Relaxed structures: ZnAl2

Biaxial strain was applied to ZnAl2 in the (0001) plane. Positive strain is tensile. Indices refer to the conventional cell of the ordered crystal (P-3m1). On the cubic axes of the simpler crystal in which Al and Zn aren't told apart, (0001) is of the type {111}. The atoms and the rest of the lattice relaxed, so that the only stress is the imposed one.

ZnAl2 (P-3m1), relaxed in PBE (GPAW) (doubtful: the k-mesh, or the interpolation on it, may be too coarse):
{"group": "P-3m1", "cell": {"a": 2.826, "c": 6.991}, "sites": [["Al", "2d", "1/3", "2/3", 0.8311], ["Zn", "1b", 0, 0, 0.5]]}

ZnAl2 (P-3m1), -1% biaxial strain in the (0001) plane, relaxed in PBE (GPAW) (doubtful: the k-mesh, or the interpolation on it, may be too coarse):
{"group": "P-3m1", "cell": {"a": 2.797, "c": 7.013}, "sites": [["Al", "2d", "1/3", "2/3", 0.8313], ["Zn", "1b", 0, 0, 0.5]]}

ZnAl2 (P-3m1), -1% biaxial strain in the (0001) plane, relaxed in r2SCAN (GPAW) (doubtful: the k-mesh, or the interpolation on it, may be too coarse):
{"group": "P-3m1", "cell": {"a": 2.768, "c": 6.918}, "sites": [["Al", "2d", "1/3", "2/3", 0.8309], ["Zn", "1b", 0, 0, 0.5]]}

ZnAl2 (P-3m1), -2% biaxial strain in the (0001) plane, relaxed in PBE (GPAW) (doubtful: the k-mesh, or the interpolation on it, may be too coarse):
{"group": "P-3m1", "cell": {"a": 2.769, "c": 7.064}, "sites": [["Al", "2d", "1/3", "2/3", 0.8315], ["Zn", "1b", 0, 0, 0.5]]}

ZnAl2 (P-3m1), -2% biaxial strain in the (0001) plane, relaxed in r2SCAN (GPAW) (doubtful: the k-mesh, or the interpolation on it, may be too coarse):
{"group": "P-3m1", "cell": {"a": 2.74, "c": 6.949}, "sites": [["Al", "2d", "1/3", "2/3", 0.8312], ["Zn", "1b", 0, 0, 0.5]]}

ZnAl2 (P-3m1), -3% biaxial strain in the (0001) plane, relaxed in PBE (GPAW) (doubtful: the k-mesh, or the interpolation on it, may be too coarse):
{"group": "P-3m1", "cell": {"a": 2.741, "c": 7.15}, "sites": [["Al", "2d", "1/3", "2/3", 0.8319], ["Zn", "1b", 0, 0, 0.5]]}

ZnAl2 (P-3m1), -3% biaxial strain in the (0001) plane, relaxed in PBEsol (VASP) (doubtful: the k-mesh, or the interpolation on it, may be too coarse):
{"group": "P-3m1", "cell": {"a": 2.715, "c": 7.06}, "sites": [["Al", "2d", "1/3", "2/3", 0.8306], ["Zn", "1b", 0, 0, 0.5]]}

ZnAl2 (P-3m1), -3% biaxial strain in the (0001) plane, relaxed in r2SCAN (GPAW) (doubtful: the k-mesh, or the interpolation on it, may be too coarse):
{"group": "P-3m1", "cell": {"a": 2.712, "c": 7.045}, "sites": [["Al", "2d", "1/3", "2/3", 0.8316], ["Zn", "1b", 0, 0, 0.5]]}

ZnAl2 (P-3m1), -3% biaxial strain in the (0001) plane, other dimensions held, relaxed in PBE (GPAW) (doubtful: the k-mesh, or the interpolation on it, may be too coarse):
{"group": "P-3m1", "cell": {"a": 2.741, "c": 6.991}, "sites": [["Al", "2d", "1/3", "2/3", 0.8314], ["Zn", "1b", 0, 0, 0.5]]}

ZnAl2 (P-3m1), -3% biaxial strain in the (0001) plane, other dimensions held, relaxed in r2SCAN (GPAW) (doubtful: the k-mesh, or the interpolation on it, may be too coarse):
{"group": "P-3m1", "cell": {"a": 2.712, "c": 6.89}, "sites": [["Al", "2d", "1/3", "2/3", 0.8311], ["Zn", "1b", 0, 0, 0.5]]}
